Co3HgC (Pm-3m)

Co3HgC was derived from Ni3HgC (Pm-3m; itself made from MgCNi3 by substitution) by replacing Ni by Co.

Method
PBE: plane-wave DFT (our DFT code), gave the structure
MACE-MPA-0: machine-learned potential, relaxed for itself
r2SCAN: meta-GGA DFT (VASP), relaxed for itself
revPBE: all-electron DFT (FLEUR), at the PBE geometry

Computing times, on virtual CPUs of a shared Intel Xeon (Granite Rapids) server
Method | k-points | One run
PBE (our DFT code) | 9×9×9 | 56 s on 1 CPU
revPBE (FLEUR) | 9×9×9 | not given
r2SCAN (VASP) | 9×9×9 | not given
MACE-MPA-0 | n/a | under 1 s on 1 CPU
One run is the wall time to compute the 5-atom cell from scratch, at fixed geometry with those k-points, plus any analysis of its bands, orbitals and charges, which differs between methods.

The density of states is a broadened average over interpolated bands, and can be 20% or more from the value at the Fermi level itself. The formation energy's elemental references include diamond-cubic C. Bulk Co3HgC was computed with parallel spins. At its relaxed geometry under PBE, the lower of two antiparallel starts ends within 15 meV per magnetic atom, so the true order is left open.

Structure
The crystal is cubic (Pm-3m). Its primitive cell in fractional coordinates:
a, b, c = 3.849, 3.849, 3.849 Å; α, β, γ = 90°, 90°, 90°
C 0.5 0.5 0.5
Co 0 0.5 0.5
Co 0.5 0 0.5
Co 0.5 0.5 0
Hg 0 0 0

Properties
Formation energy (eV/atom): PBE gives 0.207, MACE-MPA-0 gives 0.229
Spin moment per atom (μB): PBE gives 0.23, r2SCAN gives 0.99, revPBE gives 0.28
Volume per atom (Å³): PBE gives 11.40, MACE-MPA-0 gives 11.36
Bulk modulus (GPa): PBE gives 211, MACE-MPA-0 gives 183
Density of states at E_F (states/eV per atom): PBE gives 1.07, r2SCAN gives 0.51, revPBE gives 1.13
Shear modulus (GPa): PBE gives 93, MACE-MPA-0 gives 82
Highest phonon at Γ (cm⁻¹): PBE gives 484, MACE-MPA-0 gives 456

It has no band gap in PBE, and the states at the Fermi level are mainly Co d.

Stability
At 0 K, PBE finds no imaginary vibration at the zone centre. In PBE it is unstable against its elements.